Relaxed structures: TaWSi4

The amount of Nb in TaWSi4 was varied, by putting it in place of one W atom in cells of 36 and 24 atoms. In each cell the atoms and the lattice relaxed.

TaWSi4 (C2/m), relaxed in optB88-vdW (CP2K):
{"group": "C2/m", "cell": {"a": 8.685, "b": 3.275, "c": 6.563, "beta": 112.11}, "sites": [["Si", "4i", 0.1655, 0.5, 0.3282], ["Si", "4i", 0.1656, 0.5, 0.8363], ["Ta", "2c", 0, 0, 0.5], ["W", "2a", 0, 0, 0]]}

Nb substituting for W in TaWSi4 (C2/m), 16.7% Nb, relaxed in r2SCAN (VASP):
{"group": "C2/m", "cell": {"a": 12.618, "b": 9.73, "c": 8.629, "beta": 107.21}, "sites": [["Nb", "2a", 0, 0, 0], ["Si", "4i", 0.0809, 0, 0.7468], ["Si", "4i", 0.0815, 0.5, 0.2482], ["Si", "4i", 0.1637, 0, 0.4981], ["Si", "4i", 0.1648, 0.5, 0.9986], ["Si", "8j", 0.0816, 0.1681, 0.2489], ["Si", "8j", 0.0817, 0.3333, 0.748], ["Si", "8j", 0.1643, 0.3333, 0.4981], ["Si", "8j", 0.1655, 0.1683, 0.9984], ["Ta", "4i", 0.2495, 0, 0.2497], ["Ta", "8j", 0.2498, 0.1663, 0.7493], ["W", "2d", 0, 0.5, 0.5], ["W", "4g", 0, 0.3343, 0], ["W", "4h", 0, 0.1676, 0.5]]}

Nb substituting for W in TaWSi4 (C2/m), 16.7% Nb, relaxed in PBEsol (VASP):
{"group": "C2/m", "cell": {"a": 12.598, "b": 9.692, "c": 8.634, "beta": 107.43}, "sites": [["Nb", "2a", 0, 0, 0], ["Si", "4i", 0.0811, 0, 0.7473], ["Si", "4i", 0.0816, 0.5, 0.2484], ["Si", "4i", 0.1639, 0, 0.498], ["Si", "4i", 0.165, 0.5, 0.9985], ["Si", "8j", 0.0817, 0.1679, 0.249], ["Si", "8j", 0.0818, 0.3333, 0.7482], ["Si", "8j", 0.1646, 0.3333, 0.498], ["Si", "8j", 0.1656, 0.1681, 0.9983], ["Ta", "4i", 0.2496, 0, 0.2498], ["Ta", "8j", 0.2498, 0.1663, 0.7493], ["W", "2d", 0, 0.5, 0.5], ["W", "4g", 0, 0.3343, 0], ["W", "4h", 0, 0.1676, 0.5]]}

Nb substituting for W in TaWSi4 (C2/m), 25% Nb, relaxed in r2SCAN (VASP):
{"group": "C2/m", "cell": {"a": 13.004, "b": 6.499, "c": 8.643, "beta": 112.06}, "sites": [["Nb", "2a", 0, 0, 0], ["Si", "4i", 0.0813, 0, 0.3344], ["Si", "4i", 0.0818, 0.5, 0.334], ["Si", "4i", 0.1642, 0.5, 0.6658], ["Si", "4i", 0.1644, 0, 0.6655], ["Si", "8j", 0.0817, 0.252, 0.8322], ["Si", "8j", 0.1655, 0.2522, 0.1676], ["Ta", "4f", 0.25, 0.25, 0.5], ["Ta", "4i", 0.249, 0, 0], ["W", "2b", 0, 0.5, 0], ["W", "4h", 0, 0.2507, 0.5]]}

Nb substituting for W in TaWSi4 (C2/m), 25% Nb, relaxed in PBEsol (VASP):
{"group": "C2/m", "cell": {"a": 12.958, "b": 6.473, "c": 8.647, "beta": 111.97}, "sites": [["Nb", "2a", 0, 0, 0], ["Si", "4i", 0.0814, 0, 0.334], ["Si", "4i", 0.0819, 0.5, 0.3338], ["Si", "4i", 0.1645, 0.5, 0.6661], ["Si", "4i", 0.1646, 0, 0.6658], ["Si", "8j", 0.0818, 0.2517, 0.8322], ["Si", "8j", 0.1656, 0.2518, 0.1677], ["Ta", "4f", 0.25, 0.25, 0.5], ["Ta", "4i", 0.2491, 0, 0], ["W", "2b", 0, 0.5, 0], ["W", "4h", 0, 0.2507, 0.5]]}

Nb substituting for W in TaWSi4 (C2/m), 25% Nb, relaxed in optB88-vdW (CP2K):
{"group": "C2/m", "cell": {"a": 13.15, "b": 6.569, "c": 8.734, "beta": 112.08}, "sites": [["Nb", "2a", 0, 0, 0], ["Si", "4i", 0.0815, 0, 0.3351], ["Si", "4i", 0.082, 0.5, 0.3346], ["Si", "4i", 0.164, 0.5, 0.6651], ["Si", "4i", 0.1642, 0, 0.6648], ["Si", "8j", 0.0821, 0.2521, 0.833], ["Si", "8j", 0.1654, 0.2521, 0.1666], ["Ta", "4f", 0.25, 0.25, 0.5], ["Ta", "4i", 0.249, 0, 0], ["W", "2b", 0, 0.5, 0], ["W", "4h", 0, 0.2509, 0.5]]}
